Relaxed structures: Pb5SeTe4

The amount of Sb in Pb5SeTe4 was varied, by putting it in place of one Pb atom (next to 1 Se and 5 Te) in cells of 20 and 10 atoms. In each cell the atoms and the lattice relaxed.

Sb substituting for Pb (next to 1 Se and 5 Te) in Pb5SeTe4 (I4/mmm), 10% Sb, spin-polarized, relaxed in r2SCAN (VASP):
20
Lattice="4.5363 4.5363 0 4.5756 -4.5756 0 -2.2681 -2.2681 -16.2276" pbc="T T T"
Se 0 0 -16.204
Pb 2.268 2.268 -16.171
Se 4.556 -0.02 -15.908
Pb 0 0 -13.161
Sb 4.556 -0.02 -13.185
Te 2.288 -2.288 -13.006
Te 2.268 2.268 -13.005
Pb 2.288 -2.288 -9.793
Te 4.556 -0.02 -9.808
Pb 2.268 2.268 -9.769
Te 0 0 -9.746
Pb 4.556 -0.02 -6.584
Pb 0 0 -6.519
Te 2.288 -2.288 -6.414
Te 2.268 2.268 -6.428
Pb 2.288 -2.288 -3.267
Te 0 0 -3.187
Te 4.556 -0.02 -3.211
Pb 2.268 2.268 -3.133
Pb 4.556 -0.02 -0.007

Sb substituting for Pb (next to 1 Se and 5 Te) in Pb5SeTe4 (I4/mmm), 10% Sb, spin-polarized, relaxed in PBEsol (VASP) (doubtful):
20
Lattice="4.4601 4.4601 0 4.4952 -4.4952 0 -2.23 -2.23 -16.0236" pbc="T T T"
Se 4.478 -0.018 -15.798
Pb 0 0 -12.993
Sb 4.478 -0.018 -12.908
Te 2.23 2.23 -12.902
Te 2.248 -2.248 -12.831
Te 0 0 -9.686
Te 4.478 -0.018 -9.726
Pb 2.23 2.23 -9.624
Pb 2.248 -2.248 -9.523
Pb 4.478 -0.018 -6.451
Pb 0 0 -6.439
Te 2.23 2.23 -6.398
Te 2.248 -2.248 -6.317
Te 0 0 -3.219
Te 4.478 -0.018 -3.215
Pb 2.23 2.23 -3.102
Pb 2.248 -2.248 -2.994
Pb 0 0 -0.038
Pb 4.478 -0.018 -0.03
Se 2.23 2.23 -0.019

Sb substituting for Pb (next to 1 Se and 5 Te) in Pb5SeTe4 (I4/mmm), 20% Sb, relaxed in r2SCAN (VASP):
10
Lattice="0 -4.5596 0 -4.5596 0 0 2.2798 -2.2798 -15.9634" pbc="T T T"
Pb -2.28 -2.28 -15.929
Se 0 -4.56 -15.842
Sb 0 -4.56 -12.897
Te -2.28 -2.28 -12.803
Te 0 -4.56 -9.741
Pb -2.28 -2.28 -9.576
Pb 0 -4.56 -6.424
Te -2.28 -2.28 -6.322
Te 0 -4.56 -3.22
Pb -2.28 -2.28 -3.027

Sb substituting for Pb (next to 1 Se and 5 Te) in Pb5SeTe4 (I4/mmm), 20% Sb, relaxed in PBEsol (VASP):
10
Lattice="0 -4.4947 0 -4.4947 0 0 2.2473 -2.2473 -15.7709" pbc="T T T"
Pb -2.247 -2.247 -15.766
Se 0 -4.495 -15.655
Sb 0 -4.495 -12.738
Te -2.247 -2.247 -12.647
Te 0 -4.495 -9.621
Pb -2.247 -2.247 -9.43
Pb 0 -4.495 -6.367
Te -2.247 -2.247 -6.236
Te 0 -4.495 -3.196
Pb -2.247 -2.247 -2.97
